Relaxed structures: TaNbTe4

One point defect at a time was put into TaNbTe4: Te vacancy (next to 3 Nb); Te vacancy (next to 3 Ta); Ta vacancy. The perfect cell has 24 atoms. Its lattice was held, and the atoms relaxed.

TaNbTe4 (P-6m2), relaxed in PBE+D3(BJ) (GPAW):
{"group": "P-6m2", "cell": {"a": 3.608, "c": 13.532}, "sites": [["Nb", "1d", "1/3", "2/3", 0.5], ["Ta", "1a", 0, 0, 0], ["Te", "2g", 0, 0, 0.3638], ["Te", "2h", "1/3", "2/3", 0.1365]]}

A neutral Te vacancy (next to 3 Nb) in TaNbTe4 (P-6m2), 24-atom cell, relaxed in PBE+D3(BJ) (GPAW):
{"group": "P3m1", "cell": {"a": 7.216, "c": 13.532}, "sites": [["Nb", "1c", "2/3", "1/3", 0.4979], ["Nb", "3d", 0.1906, 0.3812, 0.4967], ["Ta", "1a", 0, 0, 0.9986], ["Ta", "3d", 0.02, 0.51, 0], ["Te", "1a", 0, 0, 0.3965], ["Te", "1c", "2/3", "1/3", 0.1277], ["Te", "1c", "2/3", "1/3", 0.8719], ["Te", "3d", 0.1649, 0.3298, 0.1381], ["Te", "3d", 0.1662, 0.3325, 0.8612], ["Te", "3d", 0.5018, 0.0035, 0.3553], ["Te", "3d", 0.5025, 0.0049, 0.6391]]}

A neutral Te vacancy (next to 3 Ta) in TaNbTe4 (P-6m2), 24-atom cell, relaxed in PBE+D3(BJ) (GPAW):
{"group": "P3m1", "cell": {"a": 7.216, "c": 13.532}, "sites": [["Nb", "1a", 0, 0, 0.5025], ["Nb", "3d", 0.0118, 0.5059, 0.5016], ["Ta", "1b", "1/3", "2/3", 0.0008], ["Ta", "3d", 0.2908, 0.1454, 0.9984], ["Te", "1a", 0, 0, 0.1534], ["Te", "1b", "1/3", "2/3", 0.3602], ["Te", "1b", "1/3", "2/3", 0.6431], ["Te", "3d", 0.3346, 0.1673, 0.3673], ["Te", "3d", 0.3358, 0.1679, 0.6363], ["Te", "3d", 0.5013, 0.0026, 0.8677], ["Te", "3d", 0.504, 0.0081, 0.1294]]}

A neutral Ta vacancy in TaNbTe4 (P-6m2), 24-atom cell, relaxed in PBE+D3(BJ) (GPAW):
{"group": "P-6m2", "cell": {"a": 7.216, "c": 13.532}, "sites": [["Nb", "1f", "2/3", "1/3", 0.5], ["Nb", "3k", 0.1754, 0.3509, 0.5], ["Ta", "3j", 0.021, 0.5105, 0], ["Te", "2g", 0, 0, 0.3717], ["Te", "2i", "2/3", "1/3", 0.1283], ["Te", "6n", 0.1658, 0.3316, 0.138], ["Te", "6n", 0.501, 0.002, 0.3614]]}
